Relaxed structures: MoS2

Biaxial strain was applied to MoS2 in the (0001) plane. Positive strain is tensile. The atoms and the rest of the lattice relaxed, so that the only stress is the imposed one.

MoS2 (R3m), -1.5% biaxial strain in the (0001) plane, relaxed in PBE+D3(BJ) (VASP):
{"group": "R3m", "cell": {"a": 3.105, "c": 18.105}, "sites": [["Mo", "3a", 0, 0, 0.9994], ["S", "3a", 0, 0, 0.5787], ["S", "3a", 0, 0, 0.7532]]}

MoS2 (R3m), -1.5% biaxial strain in the (0001) plane, relaxed in rev-vdW-DF2 (Quantum ESPRESSO):
{"group": "R3m", "cell": {"a": 3.124, "c": 18.616}, "sites": [["Mo", "3a", 0, 0, 0.0007], ["S", "3a", 0, 0, 0.249], ["S", "3a", 0, 0, 0.4191]]}

MoS2 (R3m), -1.5% biaxial strain in the (0001) plane, relaxed in LDA (SIESTA):
{"group": "R3m", "cell": {"a": 3.086, "c": 17.993}, "sites": [["Mo", "3a", 0, 0, 0.0007], ["S", "3a", 0, 0, 0.2463], ["S", "3a", 0, 0, 0.4217]]}

MoS2 (R3m), -0.75% biaxial strain in the (0001) plane, relaxed in PBE+D3(BJ) (VASP):
{"group": "R3m", "cell": {"a": 3.128, "c": 18.031}, "sites": [["Mo", "3a", 0, 0, 0.9994], ["S", "3a", 0, 0, 0.5788], ["S", "3a", 0, 0, 0.7531]]}

MoS2 (R3m), -0.75% biaxial strain in the (0001) plane, relaxed in rev-vdW-DF2 (Quantum ESPRESSO):
{"group": "R3m", "cell": {"a": 3.147, "c": 18.53}, "sites": [["Mo", "3a", 0, 0, 0.0007], ["S", "3a", 0, 0, 0.249], ["S", "3a", 0, 0, 0.419]]}

MoS2 (R3m), -0.75% biaxial strain in the (0001) plane, relaxed in LDA (SIESTA):
{"group": "R3m", "cell": {"a": 3.11, "c": 17.899}, "sites": [["Mo", "3a", 0, 0, 0.9993], ["S", "3a", 0, 0, 0.5783], ["S", "3a", 0, 0, 0.7537]]}

MoS2 (R3m), +0.75% biaxial strain in the (0001) plane, relaxed in PBE+D3(BJ) (VASP):
{"group": "R3m", "cell": {"a": 3.176, "c": 17.888}, "sites": [["Mo", "3a", 0, 0, 0.9993], ["S", "3a", 0, 0, 0.579], ["S", "3a", 0, 0, 0.7529]]}

MoS2 (R3m), +0.75% biaxial strain in the (0001) plane, relaxed in rev-vdW-DF2 (Quantum ESPRESSO):
{"group": "R3m", "cell": {"a": 3.195, "c": 18.353}, "sites": [["Mo", "3a", 0, 0, 0.0007], ["S", "3a", 0, 0, 0.2491], ["S", "3a", 0, 0, 0.419]]}

MoS2 (R3m), +0.75% biaxial strain in the (0001) plane, relaxed in LDA (SIESTA):
{"group": "R3m", "cell": {"a": 3.157, "c": 17.727}, "sites": [["Mo", "3a", 0, 0, 0.9993], ["S", "3a", 0, 0, 0.5784], ["S", "3a", 0, 0, 0.7536]]}

MoS2 (R3m), +1.5% biaxial strain in the (0001) plane, relaxed in PBE+D3(BJ) (VASP):
{"group": "R3m", "cell": {"a": 3.199, "c": 17.818}, "sites": [["Mo", "3a", 0, 0, 0.9993], ["S", "3a", 0, 0, 0.5791], ["S", "3a", 0, 0, 0.7528]]}

MoS2 (R3m), +1.5% biaxial strain in the (0001) plane, relaxed in rev-vdW-DF2 (Quantum ESPRESSO):
{"group": "R3m", "cell": {"a": 3.219, "c": 18.271}, "sites": [["Mo", "3a", 0, 0, 0.0007], ["S", "3a", 0, 0, 0.2491], ["S", "3a", 0, 0, 0.4189]]}

MoS2 (R3m), +1.5% biaxial strain in the (0001) plane, relaxed in r2SCAN+rVV10 (VASP):
{"group": "R3m", "cell": {"a": 3.224, "c": 18.38}, "sites": [["Mo", "3a", 0, 0, 0.0007], ["S", "3a", 0, 0, 0.2503], ["S", "3a", 0, 0, 0.4178]]}

MoS2 (R3m), +1.5% biaxial strain in the (0001) plane, relaxed in LDA (SIESTA):
{"group": "R3m", "cell": {"a": 3.18, "c": 17.644}, "sites": [["Mo", "3a", 0, 0, 0.0007], ["S", "3a", 0, 0, 0.2465], ["S", "3a", 0, 0, 0.4216]]}

MoS2 (R3m), +1.5% biaxial strain in the (0001) plane, other dimensions held, relaxed in PBE+D3(BJ) (VASP):
{"group": "R3m", "cell": {"a": 3.199, "c": 17.96}, "sites": [["Mo", "3a", 0, 0, 0.9993], ["S", "3a", 0, 0, 0.5798], ["S", "3a", 0, 0, 0.7522]]}

MoS2 (R3m), +1.5% biaxial strain in the (0001) plane, other dimensions held, relaxed in rev-vdW-DF2 (Quantum ESPRESSO):
{"group": "R3m", "cell": {"a": 3.219, "c": 18.444}, "sites": [["Mo", "3a", 0, 0, 0.0007], ["S", "3a", 0, 0, 0.2498], ["S", "3a", 0, 0, 0.4182]]}

MoS2 (R3m), +1.5% biaxial strain in the (0001) plane, other dimensions held, relaxed in LDA (SIESTA):
{"group": "R3m", "cell": {"a": 3.18, "c": 17.816}, "sites": [["Mo", "3a", 0, 0, 0.0007], ["S", "3a", 0, 0, 0.2472], ["S", "3a", 0, 0, 0.4208]]}
